Relaxed structures: InGaSeTe

A second layer was laid on a sheet of InGaSeTe, in different stackings. The atoms and the in-plane lattice relaxed, and the threefold axis kept the layers from sliding.

A sheet of InGaSeTe, two layers, parallel, Te over In, relaxed in PBE+D3(BJ) (VASP):
8
Lattice="4.0581 0 0 -2.0291 3.5145 0 0 0 26.3908" pbc="T T F"
Te 0 2.343 6.442
Ga 0 0 7.742
In 0 0 10.364
Se 0 2.343 11.637
Te 0 0 14.762
Ga 2.029 1.171 16.056
In 2.029 1.171 18.678
Se 0 0 19.952

A sheet of InGaSeTe, two layers, turned 180°, Te over In, relaxed in PBE+D3(BJ) (VASP):
8
Lattice="4.0547 0 0 -2.0274 3.5115 0 0 0 26.3908" pbc="T T F"
Te 0 2.341 6.404
Ga 0 0 7.706
In 0 0 10.329
Se 0 2.341 11.605
Te 0 0 14.793
Ga 0 2.341 16.092
In 0 2.341 18.715
Se 0 0 19.992

A sheet of InGaSeTe, two layers, turned 180°, Te over Se, relaxed in PBE+D3(BJ) (VASP):
8
Lattice="4.0503 0 0 -2.0251 3.5076 0 0 0 27.0907" pbc="T T F"
Te 0 2.338 6.403
Ga 0 0 7.707
In 0 0 10.329
Se 0 2.338 11.609
Te 0 2.338 15.489
Ga 2.025 1.169 16.792
In 2.025 1.169 19.414
Se 0 2.338 20.693

A sheet of InGaSeTe, two layers, turned 180°, Te over a hollow, relaxed in PBE+D3(BJ) (VASP):
8
Lattice="4.0624 0 0 -2.0312 3.5181 0 0 0 26.3908" pbc="T T F"
Te 0 2.345 6.486
Ga 0 0 7.784
In 0 0 10.408
Se 0 2.345 11.677
Te 2.031 1.173 14.721
Ga 0 0 16.013
In 0 0 18.637
Se 2.031 1.173 19.909
